Computed properties of TaRuNiCo (Pmmm)

TaRuNiCo was modelled from NbRuIrCo (Pmmm; itself made from NbRu3 by substitution) by replacing Nb by Ta, then replacing Ir by Ni.

Method
We optimised the atoms and lattice with plane-wave PBEsol in Quantum ESPRESSO, keeping the symmetry. We then ran r2SCAN (VASP) on the result. For comparison we relaxed it with the machine-learned potential PET-OMat-S and LDA (VASP).

Computing times, on virtual CPUs of a shared Intel Xeon server
Method | k-points | One run
PBEsol (Quantum ESPRESSO) | 11×11×11 | 2.7 min on 8 CPUs
LDA (VASP) | 11×11×11 | not given
r2SCAN (VASP) | 11×11×11 | not given
PET-OMat-S | n/a | under 1 s on 1 CPU
One run is the wall time to compute the 4-atom cell from scratch, at fixed geometry with those k-points, plus any analysis of its bands, orbitals and charges, which differs between methods.

The Fermi velocity is from interpolated bands, which at times puts it 10 to 20% too low. The density of states is a broadened average over interpolated bands, and can be 20% or more from the value at the Fermi level itself. Bulk TaRuNiCo was computed with parallel spins. At its relaxed geometry under PBEsol, one antiparallel start ends about 20 meV per magnetic atom higher, and no other order was tried.

Properties
Formation energy (eV/atom): PBEsol gives −0.264, PET-OMat-S gives −0.269, LDA gives −0.295
Spin moment per atom (μB): PBEsol gives 0.21, r2SCAN gives 0.35, LDA gives 0.13
Volume per atom (Å³): PBEsol gives 12.64, PET-OMat-S gives 13.11, LDA gives 12.38
Bulk modulus (GPa): PET-OMat-S gives 229
Density of states at E_F (states/eV per atom): PBEsol gives 0.90, r2SCAN gives 0.59, LDA gives 1.02
Mean Fermi velocity (10⁵ m/s): PBEsol gives 2.9, r2SCAN gives 4.1, LDA gives 2.7

It has no band gap in PBEsol, and the states at the Fermi level are mainly Co d and Ru d.

Stability
At 0 K, PET-OMat-S finds no imaginary vibration in a supercell of 32 atoms.

Structure
The crystal is orthorhombic (Pmmm). Its primitive cell in extended XYZ format, in Å:
4
Lattice="0 -3.7189 0 0 0 3.6597 -3.7143 0 0" pbc="T T T"
Co 0 -1.859 1.83
Ta 0 0 0
Ru -1.857 0 1.83
Ni -1.857 -1.859 0